Relaxed structures: In2AsSb

Films of In2AsSb with (11-20) faces were cut to different thicknesses. Each has the bulk's composition, and bare surfaces. Indices refer to the conventional cell of the ordered crystal (R3m). On the cubic axes of the simpler crystal in which As and Sb aren't told apart, (11-20) is of the type {110}. The in-plane lattice was held at the bulk's, and all atoms relaxed.

The (11-20) surface of In2AsSb (R3m), 4.5 Å film, relaxed in r2SCAN (VASP):
8
Lattice="7.7703 -0.0013 0 -2.5838 7.3201 0 0 0 15.23" pbc="T T F"
Sb 6.285 1.05 6.065
As 1.099 4.714 6.351
In -1.05 3.55 7.313
In 1.45 7.154 7.282
In 2.742 3.494 7.948
In -2.342 7.21 7.917
As 2.391 1.054 8.879
Sb 4.993 4.71 9.165

The (11-20) surface of In2AsSb (R3m), 6.7 Å film, relaxed in r2SCAN (VASP):
12
Lattice="7.7703 -0.0013 0 -2.5838 7.3201 0 0 0 17.4599" pbc="T T F"
Sb 6.514 0.855 6.124
As 1.318 4.589 6.345
In -1.031 3.557 6.854
In 1.421 7.154 6.96
In 7.599 0.232 8.73
As 2.403 1.054 8.73
In 2.277 3.78 8.73
Sb 4.983 4.707 8.73
In 1.421 7.154 10.5
In -1.031 3.557 10.606
As 1.318 4.589 11.115
Sb 6.514 0.855 11.336

The (11-20) surface of In2AsSb (R3m), 8.9 Å film, relaxed in r2SCAN (VASP):
16
Lattice="7.7703 -0.0013 0 -2.5838 7.3201 0 0 0 19.6899" pbc="T T F"
Sb 6.487 0.876 6.009
As 1.317 4.586 6.388
In -0.993 3.497 6.99
In 1.505 7.129 7.094
In -0.048 0.146 8.47
In 2.372 3.709 8.66
As 2.458 1.009 8.784
Sb 5.054 4.665 8.85
Sb 6.346 1.005 10.84
As 1.166 4.669 10.906
In 3.663 0.049 11.03
In -1.34 3.806 11.219
In 2.797 3.469 12.596
In -2.285 7.157 12.7
As 2.609 0.926 13.302
Sb 5.195 4.536 13.681
